AgGaTeS (I212121)

AgGaTeS was modelled from AgInTe2 (I-42d) by replacing 50% of the Te by S in an ordered pattern, then replacing In by Ga.

How was it computed?
VASP relaxed the cell in r2SCAN, with PBE PAW potentials (S, Ga_d, Ag, Te), a 450 eV cutoff, Gaussian smearing of 0.02 eV. That geometry also served for the hybrid HSE03 (VASP). A copy was also relaxed with PBEsol (VASP).

Computing times, on virtual CPUs of a shared Intel Xeon server
Method | k-points | One run
r2SCAN (VASP) | 6×6×6 | not given
r2SCAN (GPAW) | 6×6×6 | 3.8 min on 8 CPUs
PBEsol (VASP) | 6×6×6 | not given
MS2 (GPAW) | 6×6×6 | 6.2 min on 8 CPUs
HSE03 (VASP) | 3×3×3 | not given
One run is the wall time to compute the 8-atom cell from scratch, at fixed geometry with those k-points, plus any analysis of its bands, orbitals and charges, which differs between methods.

Spin-orbit coupling is left out of the properties listed below, though the crystal holds Te. The formation energy's elemental references include the S8 molecule.

What does the calculation predict?
Property | r2SCAN | HSE03 | PBEsol
Band gap (eV) | 1.04 | 1.36 | 0.51
Formation energy (eV/atom) | −0.454 | n/a | −0.337
Volume per atom (Å³) | 25.69 | n/a | 24.97
Harmonic-mean electron mass (m_e) | 0.129 | n/a | 0.079
Highest TO phonon at Γ (cm⁻¹) | n/a | n/a | 312

In r2SCAN the gap is nearly direct; the valence edge is mainly Te p and Ag d; the conduction edge is mainly Ga s, Ag s and S s.

What is known of its stability?
At 0 K, PBEsol finds a vibration that is very soft or unstable.

Where are the atoms?
The crystal is orthorhombic, I212121 (No. 24), with a = 5.864 Å, b = 6.279 Å, c = 11.163 Å. Its sites are Ag 4c (0, 1/4, 0.5938); Ga 4c (0, 1/4, 0.1155); Te 4a (0.756, 0, 1/4); S 4b (1/4, 0.051, 0). Ga has 2 S at 2.32 and 2 Te at 2.60 Å; Ag has 2 S at 2.61 and 2 Te at 2.78 Å.